Relaxed structures: NbAl3

In NbAl3, a fraction x of the Nb atoms was replaced by Mo. Every composition used one cell of 12 atoms with 3 of these sites, and the atoms and the lattice relaxed.

NbAl3 (I4/mmm), relaxed in BEEF-vdW (VASP):
{"group": "I4/mmm", "cell": {"a": 3.849, "c": 8.623}, "sites": [["Al", "2b", 0, 0, 0.5], ["Al", "4d", 0, 0.5, 0.25], ["Nb", "2a", 0, 0, 0]]}

Nb2MoAl9 (Fmmm), relaxed in BEEF-vdW (VASP):
{"group": "Fmmm", "cell": {"a": 5.422, "b": 8.535, "c": 16.267}, "sites": [["Al", "4b", 0, 0, 0.5], ["Al", "8f", 0.25, 0.25, 0.25], ["Al", "8i", 0, 0, 0.1657], ["Al", "16j", 0.25, 0.25, 0.0829], ["Mo", "4a", 0, 0, 0], ["Nb", "8i", 0, 0, 0.3338]]}

NbMo2Al9 (Fmmm), relaxed in PBEsol (our DFT code):
{"group": "Fmmm", "cell": {"a": 5.36, "b": 8.395, "c": 16.124}, "sites": [["Al", "4a", 0, 0, 0], ["Al", "8f", 0.25, 0.25, 0.25], ["Al", "8i", 0, 0, 0.3297], ["Al", "16j", 0.25, 0.25, 0.0838], ["Mo", "8i", 0, 0, 0.161], ["Nb", "4b", 0, 0, 0.5]]}

NbMo2Al9 (Fmmm), relaxed in HSE06 (our DFT code):
{"group": "Fmmm", "cell": {"a": 5.356, "b": 8.41, "c": 16.12}, "sites": [["Al", "4a", 0, 0, 0], ["Al", "8f", 0.25, 0.25, 0.25], ["Al", "8i", 0, 0, 0.3298], ["Al", "16j", 0.25, 0.25, 0.084], ["Mo", "8i", 0, 0, 0.1608], ["Nb", "4b", 0, 0, 0.5]]}

MoAl3 (Fmmm), relaxed in r2SCAN (our DFT code):
{"group": "Fmmm", "cell": {"a": 5.341, "b": 5.343, "c": 8.353}, "sites": [["Al", "4b", 0, 0, 0.5], ["Al", "8f", 0.25, 0.25, 0.25], ["Mo", "4a", 0, 0, 0]]}

MoAl3 (Fmmm), relaxed in PBEsol (our DFT code):
{"group": "Fmmm", "cell": {"a": 5.339, "b": 5.341, "c": 8.331}, "sites": [["Al", "4b", 0, 0, 0.5], ["Al", "8f", 0.25, 0.25, 0.25], ["Mo", "4a", 0, 0, 0]]}

MoAl3 (Fmmm), relaxed in BEEF-vdW (VASP):
{"group": "Fmmm", "cell": {"a": 5.377, "b": 5.378, "c": 8.395}, "sites": [["Al", "4b", 0, 0, 0.5], ["Al", "8f", 0.25, 0.25, 0.25], ["Mo", "4a", 0, 0, 0]]}

MoAl3 (Fmmm), relaxed in HSE06 (our DFT code):
{"group": "Fmmm", "cell": {"a": 5.32, "b": 5.322, "c": 8.381}, "sites": [["Al", "4b", 0, 0, 0.5], ["Al", "8f", 0.25, 0.25, 0.25], ["Mo", "4a", 0, 0, 0]]}
